Relaxed structures: PtPd3Fe4

In PtPd3Fe4, the spins of the Fe atoms were started parallel, alternating in sign from one plane of Fe to the next, or absent. Indices refer to the conventional cell of the ordered crystal (I4/mmm). On the tetragonal axes of the simpler crystal in which Pd and Pt aren't told apart, (001) is of the type {001}, (100) is of the type {110} and (110) is of the type {100}. The atoms, the lattice and the sizes of the moments relaxed in each state.

PtPd3Fe4 (I4/mmm), spins ferromagnetic, relaxed in PBEsol (VASP):
{"group": "I4/mmm", "cell": {"a": 3.777, "c": 14.831}, "sites": [["Fe", "8g", 0, 0.5, 0.125], ["Pd", "2a", 0, 0, 0], ["Pd", "4e", 0, 0, 0.2495], ["Pt", "2b", 0, 0, 0.5]]}

PtPd3Fe4 (I4/mmm), spins alternating (001) planes, relaxed in PBEsol (VASP):
{"group": "I4/mmm", "cell": {"a": 3.815, "c": 14.516}, "sites": [["Fe", "8g", 0, 0.5, 0.1249], ["Pd", "2a", 0, 0, 0], ["Pd", "4e", 0, 0, 0.2499], ["Pt", "2b", 0, 0, 0.5]]}

PtPd3Fe4 (I4/mmm), spins alternating (100) planes, relaxed in PBEsol (VASP):
{"group": "I4/mmm", "cell": {"a": 3.874, "c": 14.086}, "sites": [["Fe", "8g", 0, 0.5, 0.1247], ["Pd", "2a", 0, 0, 0], ["Pd", "4e", 0, 0, 0.2492], ["Pt", "2b", 0, 0, 0.5]]}

PtPd3Fe4 (started in I4/mmm), spins alternating (110) planes, relaxed in PBEsol (VASP):
{"group": "Fmmm", "cell": {"a": 5.384, "b": 5.399, "c": 14.519}, "sites": [["Fe", "16j", 0.25, 0.25, 0.1249], ["Pd", "4a", 0, 0, 0], ["Pd", "8i", 0, 0, 0.2499], ["Pt", "4b", 0, 0, 0.5]]}

PtPd3Fe4 (I4/mmm), no spin, relaxed in PBEsol (VASP):
{"group": "I4/mmm", "cell": {"a": 3.689, "c": 14.51}, "sites": [["Fe", "8g", 0, 0.5, 0.1248], ["Pd", "2a", 0, 0, 0], ["Pd", "4e", 0, 0, 0.2489], ["Pt", "2b", 0, 0, 0.5]]}
